Relaxed structures: MgZn7O8

In MgZn7O8, one Zn atom in 21 (site 4 of 7) was replaced by Co, Ni or Sn. All runs used one cell of 48 atoms, in which the atoms and the lattice relaxed.

MgZn7O8 (R3m), relaxed in r2SCAN+rVV10:
{"group": "R3m", "cell": {"a": 3.212, "c": 62.83}, "sites": [["Mg", "3a", 0, 0, 0.2503], ["O", "3a", 0, 0, 0.0937], ["O", "3a", 0, 0, 0.219], ["O", "3a", 0, 0, 0.3437], ["O", "3a", 0, 0, 0.4687], ["O", "3a", 0, 0, 0.5935], ["O", "3a", 0, 0, 0.7187], ["O", "3a", 0, 0, 0.8437], ["O", "3a", 0, 0, 0.9687], ["Zn", "3a", 0, 0, 0.125], ["Zn", "3a", 0, 0, 0.375], ["Zn", "3a", 0, 0, 0.5], ["Zn", "3a", 0, 0, 0.6248], ["Zn", "3a", 0, 0, 0.75], ["Zn", "3a", 0, 0, 0.875], ["Zn", "3a", 0, 0, 0]]}

Co substituting for Zn (site 4 of 7) in MgZn7O8 (R3m), 1 in 21, spin-polarized, relaxed in r2SCAN:
48
Lattice="0 -5.5794 0 -4.8319 -2.7897 0 -1.6108 -0.93 -21.0052" pbc="T T T"
O -4.832 -4.65 -20.352
O -1.611 -4.65 -20.352
O -3.221 -1.86 -20.352
Zn -4.832 -4.649 -18.38
Zn -1.611 -4.65 -18.38
Zn -3.221 -1.86 -18.38
O -3.222 -5.579 -17.726
O -4.832 -2.79 -17.726
O -1.611 -2.79 -17.726
Zn -3.221 -5.58 -15.753
Zn -4.833 -2.79 -15.753
Zn -1.611 -2.789 -15.753
O -4.832 -6.509 -15.1
O -3.221 -3.72 -15.1
O -1.611 -0.93 -15.102
Zn -4.832 -6.509 -13.128
Zn -3.221 -3.72 -13.128
Co -1.611 -0.93 -13.127
O -4.829 -4.651 -12.472
O -1.611 -4.647 -12.472
O -3.224 -1.861 -12.472
Zn -4.832 -4.649 -10.502
Zn -1.611 -4.65 -10.502
Zn -3.221 -1.86 -10.502
O -3.221 -5.579 -9.846
O -4.832 -2.79 -9.846
O -1.611 -2.79 -9.846
Zn -3.221 -5.579 -7.877
Zn -4.832 -2.79 -7.877
Zn -1.611 -2.79 -7.877
O -4.832 -6.509 -7.202
O -3.221 -3.72 -7.201
O -1.611 -0.93 -7.201
Mg -4.832 -6.509 -5.23
Mg -3.221 -3.72 -5.23
Mg -1.611 -0.93 -5.23
O -4.832 -4.649 -4.609
O -1.611 -4.649 -4.608
O -3.221 -1.86 -4.608
Zn -4.832 -4.65 -2.637
Zn -1.611 -4.649 -2.637
Zn -3.221 -1.86 -2.637
O -3.221 -5.579 -1.974
O -4.832 -2.79 -1.974
O -1.611 -2.79 -1.974
Zn -3.221 -5.579 -0.002
Zn -1.611 -2.79 -0.002
Zn 0 0 -0.002

Co substituting for Zn (site 4 of 7) in MgZn7O8 (R3m), 1 in 21, spin-polarized, relaxed in PBEsol:
48
Lattice="0 -5.5762 0 -4.8291 -2.7881 0 -1.6097 -0.9293 -20.9797" pbc="T T T"
O -4.829 -4.647 -20.324
O -1.61 -4.647 -20.324
O -3.22 -1.859 -20.324
Zn -4.828 -4.648 -18.357
Zn -1.61 -4.645 -18.357
Zn -3.221 -1.859 -18.357
O -3.218 -5.577 -17.696
O -4.831 -2.789 -17.696
O -1.61 -2.786 -17.696
Zn -3.219 -5.576 -15.733
Zn -4.829 -2.788 -15.733
Zn -1.61 -2.788 -15.733
O -4.829 -6.506 -15.076
O -3.219 -3.717 -15.076
O -1.61 -0.929 -15.055
Zn -4.829 -6.506 -13.113
Zn -3.219 -3.717 -13.113
Co -1.61 -0.929 -13.113
O -1.61 -4.665 -12.466
O -4.845 -4.637 -12.466
O -3.203 -1.849 -12.466
Zn -1.61 -4.65 -10.488
Zn -4.832 -4.645 -10.488
Zn -3.216 -1.857 -10.488
O -3.222 -5.575 -9.843
O -4.826 -2.786 -9.843
O -1.61 -2.791 -9.843
Zn -3.22 -5.576 -7.87
Zn -4.828 -2.788 -7.87
Zn -1.61 -2.789 -7.87
O -4.829 -6.505 -7.203
O -3.219 -3.717 -7.203
O -1.61 -0.929 -7.206
Mg -4.829 -6.506 -5.222
Mg -3.219 -3.717 -5.222
Mg -1.61 -0.929 -5.224
O -4.829 -4.647 -4.602
O -1.61 -4.647 -4.602
O -3.219 -1.859 -4.602
Zn -4.829 -4.647 -2.633
Zn -1.61 -4.647 -2.633
Zn -3.22 -1.859 -2.633
O -3.22 -5.576 -1.971
O -4.829 -2.788 -1.97
O -1.61 -2.788 -1.971
Zn -3.22 -5.576 -0.001
Zn -1.61 -2.788 -0.001
Zn 0 0 0

Co substituting for Zn (site 4 of 7) in MgZn7O8 (R3m), 1 in 21, spin-polarized, relaxed in r2SCAN+rVV10:
48
Lattice="0 -5.5633 0 -4.8179 -2.7816 0 -1.6061 -0.9273 -20.9432" pbc="T T T"
O -4.818 -4.636 -20.292
O -1.606 -4.636 -20.292
O -3.212 -1.854 -20.292
Zn -4.818 -4.636 -18.326
Zn -1.606 -4.636 -18.326
Zn -3.212 -1.854 -18.326
O -3.212 -5.563 -17.672
O -4.818 -2.782 -17.672
O -1.606 -2.782 -17.672
Zn -3.212 -5.563 -15.707
Zn -4.818 -2.782 -15.707
Zn -1.606 -2.781 -15.707
O -4.818 -6.491 -15.054
O -3.212 -3.709 -15.054
O -1.606 -0.927 -15.054
Zn -4.818 -6.491 -13.089
Zn -3.212 -3.709 -13.089
Co -1.606 -0.927 -13.089
O -4.817 -4.637 -12.436
O -1.606 -4.635 -12.436
O -3.213 -1.855 -12.436
Zn -4.818 -4.636 -10.471
Zn -1.606 -4.636 -10.471
Zn -3.212 -1.854 -10.471
O -3.212 -5.563 -9.819
O -4.818 -2.782 -9.819
O -1.606 -2.782 -9.819
Zn -3.212 -5.563 -7.855
Zn -4.818 -2.782 -7.855
Zn -1.606 -2.782 -7.855
O -4.818 -6.49 -7.182
O -3.212 -3.709 -7.182
O -1.606 -0.927 -7.182
Mg -4.818 -6.49 -5.215
Mg -3.212 -3.709 -5.215
Mg -1.606 -0.927 -5.215
O -4.818 -4.636 -4.595
O -1.606 -4.636 -4.595
O -3.212 -1.854 -4.595
Zn -4.818 -4.636 -2.629
Zn -1.606 -4.636 -2.629
Zn -3.212 -1.854 -2.629
O -3.212 -5.563 -1.967
O -4.818 -2.782 -1.967
O -1.606 -2.782 -1.967
Zn -3.212 -5.563 -0.001
Zn -1.606 -2.782 -0.001
Zn 0 0 -0.001

Ni substituting for Zn (site 4 of 7) in MgZn7O8 (R3m), 1 in 21, spin-polarized, relaxed in r2SCAN:
48
Lattice="0.0194 -5.5948 0.0048 -4.8162 -2.7806 0.0097 -1.5739 -0.9087 -20.9585" pbc="T T T"
Zn -3.177 -3.703 -20.951
Zn -1.578 -0.911 -20.954
Zn -4.776 -6.495 -20.947
O -4.787 -4.634 -20.296
O -1.571 -4.643 -20.301
O -3.189 -1.841 -20.3
Zn -4.786 -4.638 -18.323
Zn -1.575 -4.64 -18.328
Zn -3.192 -1.843 -18.327
O -3.179 -5.577 -17.67
O -4.806 -2.775 -17.678
O -1.584 -2.779 -17.675
Zn -3.174 -5.582 -15.694
Zn -4.814 -2.779 -15.709
Zn -1.585 -2.772 -15.699
O -4.795 -6.51 -15.068
O -3.2 -3.712 -15.073
O -1.597 -0.922 -15.018
Zn -4.765 -6.513 -13.105
Zn -3.188 -3.684 -13.11
Ni -1.531 -0.884 -13.049
O -1.595 -4.605 -12.45
O -3.162 -1.825 -12.462
O -4.766 -4.674 -12.445
Zn -4.781 -4.64 -10.474
Zn -1.573 -4.634 -10.479
Zn -3.181 -1.836 -10.49
O -3.175 -5.574 -9.819
O -4.795 -2.769 -9.84
O -1.579 -2.777 -9.824
Zn -3.178 -5.574 -7.851
Zn -4.797 -2.769 -7.865
Zn -1.581 -2.78 -7.856
O -4.79 -6.505 -7.181
O -3.193 -3.71 -7.186
O -1.588 -0.917 -7.19
Mg -4.793 -6.505 -5.208
Mg -3.194 -3.712 -5.213
Mg -1.594 -0.92 -5.217
O -1.587 -4.653 -4.596
O -4.804 -4.643 -4.591
O -3.205 -1.85 -4.596
Zn -1.589 -4.655 -2.623
Zn -4.806 -4.644 -2.618
Zn -3.208 -1.852 -2.624
O -3.2 -5.585 -1.961
O -4.818 -2.782 -1.959
O -1.601 -2.793 -1.965

Ni substituting for Zn (site 4 of 7) in MgZn7O8 (R3m), 1 in 21, spin-polarized, relaxed in PBEsol:
48
Lattice="0.021 -5.5926 0.0064 -4.8118 -2.7781 0.0128 -1.5623 -0.902 -20.9303" pbc="T T T"
Zn -4.758 -6.484 -20.914
Zn -3.161 -3.693 -20.92
Zn -1.564 -0.903 -20.923
O -4.769 -4.624 -20.261
O -1.556 -4.633 -20.267
O -3.174 -1.832 -20.267
Zn -4.768 -4.629 -18.294
Zn -1.56 -4.629 -18.3
Zn -3.177 -1.834 -18.3
O -3.161 -5.568 -17.634
O -4.79 -2.766 -17.644
O -1.57 -2.768 -17.64
Zn -3.157 -5.569 -15.667
Zn -4.792 -2.767 -15.684
Zn -1.569 -2.763 -15.673
O -4.775 -6.498 -15.037
O -3.182 -3.701 -15.043
O -1.579 -0.911 -14.977
Zn -4.762 -6.513 -13.08
Zn -3.189 -3.682 -13.086
Ni -1.532 -0.884 -13.04
O -4.781 -4.663 -12.439
O -1.596 -4.624 -12.445
O -3.139 -1.812 -12.45
Zn -4.779 -4.634 -10.46
Zn -1.57 -4.637 -10.466
Zn -3.173 -1.832 -10.47
O -3.174 -5.568 -9.814
O -4.788 -2.764 -9.835
O -1.576 -2.779 -9.82
Zn -4.79 -2.765 -7.856
Zn -3.173 -5.568 -7.842
Zn -1.576 -2.778 -7.848
O -4.782 -6.5 -7.178
O -3.188 -3.706 -7.185
O -1.585 -0.915 -7.193
Mg -4.785 -6.5 -5.196
Mg -3.189 -3.709 -5.203
Mg -1.59 -0.918 -5.21
O -4.797 -4.638 -4.58
O -1.583 -4.65 -4.586
O -3.2 -1.847 -4.587
Zn -1.584 -4.652 -2.617
Zn -4.799 -4.639 -2.61
Zn -3.203 -1.849 -2.617
O -3.194 -5.581 -1.953
O -4.812 -2.778 -1.951
O -1.597 -2.79 -1.96

Ni substituting for Zn (site 4 of 7) in MgZn7O8 (R3m), 1 in 21, spin-polarized, relaxed in r2SCAN+rVV10:
48
Lattice="0.0206 -5.5797 0.0053 -4.8012 -2.772 0.0106 -1.5657 -0.9039 -20.8931" pbc="T T T"
Zn -4.757 -6.475 -20.879
Zn -3.164 -3.69 -20.884
Zn -1.57 -0.906 -20.887
O -4.769 -4.619 -20.231
O -1.563 -4.628 -20.236
O -3.176 -1.834 -20.236
Zn -4.768 -4.624 -18.264
Zn -1.567 -4.625 -18.269
Zn -3.18 -1.836 -18.268
O -3.166 -5.561 -17.613
O -4.79 -2.765 -17.622
O -1.577 -2.769 -17.618
Zn -4.798 -2.77 -15.66
Zn -3.16 -5.566 -15.643
Zn -1.578 -2.762 -15.649
O -4.778 -6.491 -15.022
O -3.188 -3.7 -15.027
O -1.591 -0.918 -14.968
Zn -4.747 -6.495 -13.065
Zn -3.177 -3.671 -13.07
Ni -1.52 -0.878 -13.005
O -4.747 -4.66 -12.407
O -1.588 -4.588 -12.412
O -3.149 -1.818 -12.424
Zn -3.168 -1.829 -10.459
Zn -4.763 -4.625 -10.441
Zn -1.565 -4.619 -10.447
O -3.162 -5.557 -9.789
O -4.778 -2.759 -9.811
O -1.572 -2.767 -9.794
Zn -3.165 -5.557 -7.826
Zn -4.78 -2.76 -7.842
Zn -1.573 -2.771 -7.832
O -4.772 -6.486 -7.159
O -3.181 -3.698 -7.164
O -1.582 -0.913 -7.168
Mg -4.776 -6.486 -5.191
Mg -3.183 -3.701 -5.196
Mg -1.588 -0.917 -5.201
O -4.788 -4.629 -4.576
O -1.581 -4.639 -4.581
O -3.194 -1.844 -4.582
Zn -4.79 -4.63 -2.608
Zn -1.583 -4.642 -2.613
Zn -3.197 -1.846 -2.613
O -3.189 -5.569 -1.952
O -4.803 -2.773 -1.951
O -1.596 -2.785 -1.958

Sn substituting for Zn (site 4 of 7) in MgZn7O8 (R3m), 1 in 21, spin-polarized, relaxed in r2SCAN:
48
Lattice="0.0008 -5.604 -0.0004 -4.852 -2.8013 -0.0007 -1.6197 -0.9351 -21.2417" pbc="T T T"
O -4.861 -4.669 -20.638
O -1.621 -4.678 -20.638
O -3.234 -1.867 -20.637
Zn -4.881 -4.658 -18.663
Zn -1.621 -4.701 -18.663
Zn -3.215 -1.856 -18.662
O -3.269 -5.589 -18.022
O -4.827 -2.787 -18.02
O -1.622 -2.84 -18.021
Zn -3.284 -5.581 -16.051
Zn -1.622 -2.856 -16.051
Zn -4.814 -2.779 -16.049
O -1.625 -0.938 -15.657
O -4.856 -6.54 -15.281
O -3.239 -3.738 -15.28
Sn -1.612 -0.931 -13.369
Zn -4.851 -6.537 -13.294
Zn -3.234 -3.735 -13.294
O -4.748 -4.729 -12.479
O -1.617 -4.55 -12.479
O -3.33 -1.923 -12.485
Zn -4.832 -4.679 -10.494
Zn -1.616 -4.648 -10.493
Zn -3.25 -1.876 -10.497
O -3.218 -5.612 -9.858
O -4.864 -2.808 -9.86
O -1.616 -2.784 -9.858
Zn -3.23 -5.605 -7.882
Zn -4.854 -2.803 -7.883
Zn -1.616 -2.797 -7.881
O -4.851 -6.537 -7.226
O -3.234 -3.735 -7.226
O -1.616 -0.933 -7.215
Mg -4.851 -6.538 -5.249
Mg -3.235 -3.735 -5.248
Mg -1.617 -0.933 -5.241
O -4.851 -4.671 -4.638
O -1.618 -4.668 -4.637
O -3.235 -1.868 -4.637
Zn -4.852 -4.673 -2.662
Zn -1.62 -4.668 -2.661
Zn -3.234 -1.867 -2.661
O -3.235 -5.604 -2.009
O -4.854 -2.802 -2.022
O -1.618 -2.802 -2.008
Zn -4.854 -2.802 -0.05
Zn -3.236 -5.604 -0.031
Zn -1.619 -2.802 -0.03

Sn substituting for Zn (site 4 of 7) in MgZn7O8 (R3m), 1 in 21, spin-polarized, relaxed in PBEsol:
48
Lattice="0.0003 -5.6082 0 -4.8563 -2.8038 -0.0001 -1.619 -0.9347 -21.1764" pbc="T T T"
O -4.861 -4.672 -20.568
O -1.62 -4.678 -20.568
O -3.236 -1.868 -20.568
Zn -4.874 -4.665 -18.602
Zn -1.62 -4.693 -18.602
Zn -3.223 -1.861 -18.602
O -3.259 -5.597 -17.948
O -4.838 -2.793 -17.948
O -1.62 -2.828 -17.948
Zn -3.281 -5.585 -15.991
Zn -1.62 -2.853 -15.991
Zn -4.817 -2.781 -15.991
O -1.621 -0.936 -15.496
O -4.858 -6.544 -15.242
O -3.239 -3.739 -15.242
Zn -4.855 -6.542 -13.268
Zn -3.237 -3.738 -13.267
Sn -1.616 -0.933 -13.291
O -4.744 -4.737 -12.462
O -1.618 -4.544 -12.462
O -3.346 -1.932 -12.464
Zn -4.838 -4.682 -10.467
Zn -1.617 -4.653 -10.467
Zn -3.252 -1.878 -10.468
O -3.222 -5.615 -9.845
O -4.868 -2.811 -9.846
O -1.617 -2.787 -9.845
Zn -3.233 -5.609 -7.863
Zn -4.858 -2.805 -7.864
Zn -1.618 -2.799 -7.863
O -4.855 -6.542 -7.221
O -3.237 -3.738 -7.221
O -1.618 -0.934 -7.21
Mg -4.856 -6.543 -5.233
Mg -3.237 -3.738 -5.233
Mg -1.618 -0.934 -5.226
O -4.855 -4.674 -4.626
O -1.619 -4.672 -4.626
O -3.238 -1.869 -4.627
Zn -4.856 -4.676 -2.652
Zn -1.62 -4.672 -2.652
Zn -3.237 -1.869 -2.652
O -3.237 -5.608 -2.005
O -4.857 -2.804 -2.013
O -1.619 -2.804 -2.005
Zn -3.238 -5.609 -0.031
Zn -4.857 -2.804 -0.043
Zn -1.62 -2.804 -0.031

Sn substituting for Zn (site 4 of 7) in MgZn7O8 (R3m), 1 in 21, spin-polarized, relaxed in r2SCAN+rVV10:
48
Lattice="0.001 -5.5871 -0.0005 -4.837 -2.7927 -0.001 -1.6156 -0.9327 -21.1796" pbc="T T T"
O -4.847 -4.655 -20.577
O -1.617 -4.665 -20.577
O -3.225 -1.862 -20.576
Zn -1.617 -4.689 -18.608
Zn -4.869 -4.643 -18.608
Zn -3.205 -1.85 -18.607
O -3.262 -5.572 -17.97
O -4.812 -2.778 -17.968
O -1.618 -2.834 -17.969
Zn -3.278 -5.563 -16.005
Zn -1.619 -2.851 -16.004
Zn -4.799 -2.771 -16.003
O -1.622 -0.937 -15.618
O -4.843 -6.521 -15.235
O -3.231 -3.728 -15.235
Zn -4.836 -6.518 -13.256
Zn -3.224 -3.724 -13.255
Sn -1.605 -0.927 -13.338
O -4.736 -4.714 -12.442
O -1.612 -4.539 -12.442
O -3.315 -1.914 -12.45
Zn -4.818 -4.664 -10.463
Zn -1.61 -4.635 -10.463
Zn -3.238 -1.87 -10.467
O -3.208 -5.595 -9.83
O -4.848 -2.799 -9.833
O -1.611 -2.775 -9.829
Zn -3.219 -5.588 -7.859
Zn -4.839 -2.794 -7.861
Zn -1.611 -2.788 -7.859
O -4.836 -6.517 -7.206
O -3.224 -3.724 -7.205
O -1.611 -0.93 -7.194
Mg -4.836 -6.518 -5.234
Mg -3.225 -3.724 -5.233
Mg -1.612 -0.93 -5.226
O -4.836 -4.657 -4.624
O -1.613 -4.654 -4.623
O -3.225 -1.862 -4.624
Zn -4.837 -4.659 -2.653
Zn -1.615 -4.654 -2.652
Zn -3.224 -1.861 -2.652
O -3.225 -5.588 -2.001
O -4.839 -2.794 -2.015
O -1.613 -2.793 -2
Zn -4.839 -2.794 -0.05
Zn -3.226 -5.588 -0.029
Zn -1.614 -2.794 -0.028
